Nb6WIr (Amm2)

The starting structure is a calculated one from the Alexandria database (agm005806538).

The geometry is from r2SCAN (our DFT code, 500 eV cutoff) under symmetry constraints. Values from PBEsol (our DFT code), the machine-learned potential PET-OMat-S and the hybrid HISS (our DFT code) follow a separate relaxation.

Computing times, on virtual CPUs of a shared AMD EPYC server
Method | k-points | One run
r2SCAN (our DFT code) | 8×7×7 | 1.7 min on 1 CPU
r2SCAN (VASP) | 8×7×7 | not given
PBEsol (our DFT code) | 8×7×7 | 63 s on 1 CPU
v2-sregTM (VASP) | 8×7×7 | not given
r2SCAN+SOC (our DFT code) | 8×7×7 | 96 s on 2 CPUs
HISS (our DFT code) | 8×7×7 | 72 s on 8 CPUs
HSE06 (our DFT code) | 8×7×7 | 72 s on 8 CPUs
PET-OMat-S | n/a | under 1 s on 1 CPU
One run is the wall time to compute the 8-atom cell from scratch, at fixed geometry with those k-points, plus any analysis of its bands, orbitals and charges, which differs between methods.

HISS tends to make a metal's bands too wide and its moments too large, so a GGA is often nearer to measurement. HISS is a doubly range-separated hybrid on PBE, with exact exchange only at middle range. The density of states is a broadened average over interpolated bands, and can be 20% or more from the value at the Fermi level itself.

{"space_group": "Amm2 (No. 38)", "abc_angstrom": [4.572, 6.488, 9.198], "angles": [90, 90, 90], "sites": [["Nb", "2a", 0, 0, 0.0002], ["Nb", "2b", 0.5, 0, 0.7496], ["Nb", "4d", 0, 0.2503, 0.25], ["Nb", "4e", 0.5, 0.2524, 0.0002], ["W", "2a", 0, 0, 0.5011], ["Ir", "2b", 0.5, 0, 0.2505]]}

Formation energy (eV/atom): r2SCAN gives −0.232, PBEsol gives −0.212, PET-OMat-S gives −0.193
Bulk modulus (GPa): PBEsol gives 226, PET-OMat-S gives 210
Density of states within 0.4 eV of E_F (states/eV per atom): r2SCAN gives 0.65, PBEsol gives 0.66, HISS gives 0.54
Shear modulus (GPa): PBEsol gives 86, PET-OMat-S gives 61

At 0 K, PBEsol finds no imaginary vibration at the zone centre.